Relaxed structures: GaS

Biaxial strain was applied to a sheet of GaS in its plane. Positive strain is tensile. Only the atoms relaxed in the strained cells.

A sheet of GaS, +1.5% biaxial strain in its plane, relaxed in PBE (VASP):
4
Lattice="3.6786 0 0 -1.8393 3.1858 0 0 0 17.5789" pbc="T T F"
S 1.839 1.062 6.491
Ga 0 0 7.553
Ga 0 0 10.026
S 1.839 1.062 11.088

A sheet of GaS, +3% biaxial strain in its plane, relaxed in PBE (VASP):
4
Lattice="3.733 0 0 -1.8665 3.2329 0 0 0 17.5789" pbc="T T F"
S 1.867 1.078 6.515
Ga 0 0 7.552
Ga 0 0 10.027
S 1.867 1.078 11.064

A sheet of GaS, +4.5% biaxial strain in its plane, relaxed in PBE (VASP):
4
Lattice="3.7874 0 0 -1.8937 3.28 0 0 0 17.5789" pbc="T T F"
S 1.894 1.093 6.54
Ga 0 0 7.55
Ga 0 0 10.029
S 1.894 1.093 11.039
